Relaxed structures: Mo2SSe2Te

Biaxial strain was applied to Mo2SSe2Te in the (0001) plane. Positive strain is tensile. The atoms and the rest of the lattice relaxed, so that the only stress is the imposed one.

Mo2SSe2Te (P3m1), -1.6% biaxial strain in the (0001) plane, relaxed in PBE+D3(BJ) (VASP):
{"group": "P3m1", "cell": {"a": 3.244, "c": 12.904}, "sites": [["Mo", "1a", 0, 0, 0.2632], ["Mo", "1c", "2/3", "1/3", 0.7389], ["S", "1a", 0, 0, 0.6211], ["Se", "1a", 0, 0, 0.8707], ["Se", "1c", "2/3", "1/3", 0.3929], ["Te", "1c", "2/3", "1/3", 0.1131]]}

Mo2SSe2Te (P3m1), -0.8% biaxial strain in the (0001) plane, relaxed in PBE+D3(BJ) (VASP):
{"group": "P3m1", "cell": {"a": 3.27, "c": 12.86}, "sites": [["Mo", "1a", 0, 0, 0.2631], ["Mo", "1c", "2/3", "1/3", 0.739], ["S", "1a", 0, 0, 0.6214], ["Se", "1a", 0, 0, 0.8705], ["Se", "1c", "2/3", "1/3", 0.3926], ["Te", "1c", "2/3", "1/3", 0.1135]]}

Mo2SSe2Te (P3m1), +0.8% biaxial strain in the (0001) plane, relaxed in PBE+D3(BJ) (VASP):
{"group": "P3m1", "cell": {"a": 3.323, "c": 12.778}, "sites": [["Mo", "1a", 0, 0, 0.2631], ["Mo", "1c", "2/3", "1/3", 0.739], ["S", "1a", 0, 0, 0.6219], ["Se", "1a", 0, 0, 0.8699], ["Se", "1c", "2/3", "1/3", 0.3918], ["Te", "1c", "2/3", "1/3", 0.1143]]}

Mo2SSe2Te (P3m1), +1.6% biaxial strain in the (0001) plane, relaxed in PBE+D3(BJ) (VASP):
{"group": "P3m1", "cell": {"a": 3.349, "c": 12.737}, "sites": [["Mo", "1a", 0, 0, 0.263], ["Mo", "1c", "2/3", "1/3", 0.739], ["S", "1a", 0, 0, 0.6222], ["Se", "1a", 0, 0, 0.8697], ["Se", "1c", "2/3", "1/3", 0.3914], ["Te", "1c", "2/3", "1/3", 0.1146]]}

Mo2SSe2Te (P3m1), +1.6% biaxial strain in the (0001) plane, other dimensions held, relaxed in PBE+D3(BJ) (VASP):
{"group": "P3m1", "cell": {"a": 3.349, "c": 12.819}, "sites": [["Mo", "1a", 0, 0, 0.2629], ["Mo", "1c", "2/3", "1/3", 0.7391], ["S", "1a", 0, 0, 0.623], ["Se", "1a", 0, 0, 0.8691], ["Se", "1c", "2/3", "1/3", 0.3906], ["Te", "1c", "2/3", "1/3", 0.1154]]}
